AuCu9In2 (P3m1)

The starting structure is that of Cu (P6_3/mmc), with 1/12 of the Cu replaced by Au and 1/6 of the Cu replaced by In in one ordered arrangement.

How was it computed?
GPAW relaxed the cell in PBE, with GPAW's PBE PAW data sets, plane waves to 550 eV, Gaussian smearing of 0.1 eV. A copy was also relaxed with the machine-learned potential SevenNet-l3i5.

Computing times, on virtual CPUs of a shared server
Method | k-points | One run
PBE (GPAW) | 12×12×1 | 82 s on 8 CPUs
SevenNet-l3i5 | n/a | under 1 s on 1 CPU
One run is the wall time to compute the 12-atom cell from scratch, at fixed geometry with those k-points, plus any analysis of its bands, orbitals and charges, which differs between methods.

A machine-learned potential finds that this structure, once disturbed, distorts and gains at least 114 meV per atom. The density of states is a broadened average over interpolated bands, and can be 20% or more from the value at the Fermi level itself.

Where are the atoms?
data_AuCu9In2
_symmetry_space_group_name_H-M 'P3m1'
_symmetry_Int_Tables_number 156
_cell_length_a 2.857
_cell_length_b 2.857
_cell_length_c 25.158
_cell_angle_alpha 90
_cell_angle_beta 90
_cell_angle_gamma 120
loop_
_atom_site_label
_atom_site_fract_x
_atom_site_fract_y
_atom_site_fract_z
Cu1 0 0 0.0102
Cu2 0.3333 0.6667 0.0872
Cu3 0 0 0.164
Cu4 0.6667 0.3333 0.2411
Cu5 0 0 0.318
Cu6 0 0 0.5008
Cu7 0.6667 0.3333 0.5771
Cu8 0.3333 0.6667 0.7517
Cu9 0.6667 0.3333 0.9335
In1 0.3333 0.6667 0.4094
In2 0 0 0.8423
Au1 0 0 0.6647

What does the calculation predict?
Property | Method and value
Formation energy (eV/atom) | PBE gives 0.179, SevenNet-l3i5 gives 0.170
Volume per atom (Å³) | PBE gives 14.82, SevenNet-l3i5 gives 14.43
Bulk modulus (GPa) | SevenNet-l3i5 gives 107
Density of states within 0.4 eV of E_F (states/eV per atom) | PBE gives 0.35

It has no band gap in PBE.

What is known of its stability?
At 0 K, SevenNet-l3i5 finds no imaginary vibration in a supercell of 48 atoms. In PBE it is unstable against its elements.